Relaxed structures: RbYIn2F6

Hydrostatic pressure was applied to RbYIn2F6. The atoms and the lattice relaxed at each pressure.

RbYIn2F6 (R3), relaxed in LDA (GPAW) (doubtful: it relaxed to a cell whose proportions differ from the given one's by over 8%):
{"group": "R3", "cell": {"a": 6.564, "c": 14.806}, "sites": [["F", "9b", 0.0006, 0.7672, 0.603], ["F", "9b", 0.0994, 0.3375, 0.1044], ["In", "3a", 0, 0, 0.22], ["In", "3a", 0, 0, 0.7254], ["Rb", "3a", 0, 0, 0.9772], ["Y", "3a", 0, 0, 0.4976]]}

RbYIn2F6 (R3), at 1.5 GPa, relaxed in PBEsol (our DFT code):
{"group": "R3", "cell": {"a": 6.632, "c": 14.915}, "sites": [["F", "9b", 0.0953, 0.3454, 0.1019], ["F", "9b", 0.0991, 0.6704, 0.2695], ["In", "3a", 0, 0, 0.223], ["In", "3a", 0, 0, 0.7281], ["Rb", "3a", 0, 0, 0.9785], ["Y", "3a", 0, 0, 0.4985]]}

RbYIn2F6 (R3), at 1.5 GPa, relaxed in r2SCAN (our DFT code):
{"group": "R3", "cell": {"a": 6.705, "c": 14.923}, "sites": [["F", "9b", 0.0039, 0.4495, 0.7737], ["F", "9b", 0.0157, 0.7805, 0.6033], ["In", "3a", 0, 0, 0.2186], ["In", "3a", 0, 0, 0.7228], ["Rb", "3a", 0, 0, 0.9742], ["Y", "3a", 0, 0, 0.4958]]}

RbYIn2F6 (R3), at 1.5 GPa, relaxed in HSE06 (our DFT code) (doubtful):
{"group": "R3", "cell": {"a": 6.747, "c": 15.361}, "sites": [["F", "9b", 0.0136, 0.7763, 0.602], ["F", "9b", 0.1127, 0.3438, 0.1055], ["In", "3a", 0, 0, 0.2188], ["In", "3a", 0, 0, 0.7221], ["Rb", "3a", 0, 0, 0.9795], ["Y", "3a", 0, 0, 0.4996]]}

RbYIn2F6 (R3), at 3 GPa, relaxed in PBEsol (our DFT code):
{"group": "R3", "cell": {"a": 6.572, "c": 14.54}, "sites": [["F", "9b", 0.0905, 0.3439, 0.0996], ["F", "9b", 0.1004, 0.6744, 0.2708], ["In", "3a", 0, 0, 0.2259], ["In", "3a", 0, 0, 0.7319], ["Rb", "3a", 0, 0, 0.9764], ["Y", "3a", 0, 0, 0.497]]}

RbYIn2F6 (R3), at 3 GPa, relaxed in r2SCAN (our DFT code):
{"group": "R3", "cell": {"a": 6.627, "c": 14.514}, "sites": [["F", "9b", 0.0089, 0.4426, 0.7728], ["F", "9b", 0.0095, 0.7756, 0.6033], ["In", "3a", 0, 0, 0.2235], ["In", "3a", 0, 0, 0.7261], ["Rb", "3a", 0, 0, 0.972], ["Y", "3a", 0, 0, 0.4926]]}

RbYIn2F6 (R3), at 3 GPa, relaxed in HSE06 (our DFT code) (doubtful):
{"group": "R3", "cell": {"a": 6.67, "c": 14.835}, "sites": [["F", "9b", 0.0999, 0.6671, 0.2704], ["F", "9b", 0.1016, 0.3476, 0.1004], ["In", "3a", 0, 0, 0.2253], ["In", "3a", 0, 0, 0.7288], ["Rb", "3a", 0, 0, 0.9777], ["Y", "3a", 0, 0, 0.4982]]}

RbYIn2F6 (R3), at 6 GPa, relaxed in PBEsol (our DFT code):
{"group": "R3", "cell": {"a": 6.471, "c": 14.047}, "sites": [["F", "9b", 0.0027, 0.4177, 0.7675], ["F", "9b", 0.0998, 0.6726, 0.2706], ["In", "3a", 0, 0, 0.2292], ["In", "3a", 0, 0, 0.7341], ["Rb", "3a", 0, 0, 0.9726], ["Y", "3a", 0, 0, 0.4923]]}

RbYIn2F6 (R3), at 6 GPa, relaxed in LDA (GPAW):
{"group": "R3", "cell": {"a": 6.342, "c": 13.561}, "sites": [["F", "9b", 0.009, 0.7708, 0.5973], ["F", "9b", 0.0325, 0.4312, 0.7787], ["In", "3a", 0, 0, 0.2345], ["In", "3a", 0, 0, 0.7291], ["Rb", "3a", 0, 0, 0.9695], ["Y", "3a", 0, 0, 0.4812]]}

RbYIn2F6 (R3), at 6 GPa, relaxed in r2SCAN (our DFT code):
{"group": "R3", "cell": {"a": 6.494, "c": 13.862}, "sites": [["F", "9b", 0.0182, 0.7793, 0.5975], ["F", "9b", 0.0343, 0.4429, 0.7806], ["In", "3a", 0, 0, 0.2322], ["In", "3a", 0, 0, 0.7253], ["Rb", "3a", 0, 0, 0.9691], ["Y", "3a", 0, 0, 0.4812]]}

RbYIn2F6 (R3), at 6 GPa, relaxed in HSE06 (our DFT code) (doubtful):
{"group": "R3", "cell": {"a": 6.553, "c": 14.328}, "sites": [["F", "9b", 0.0941, 0.3403, 0.099], ["F", "9b", 0.1014, 0.6714, 0.272], ["In", "3a", 0, 0, 0.2271], ["In", "3a", 0, 0, 0.7328], ["Rb", "3a", 0, 0, 0.974], ["Y", "3a", 0, 0, 0.4955]]}
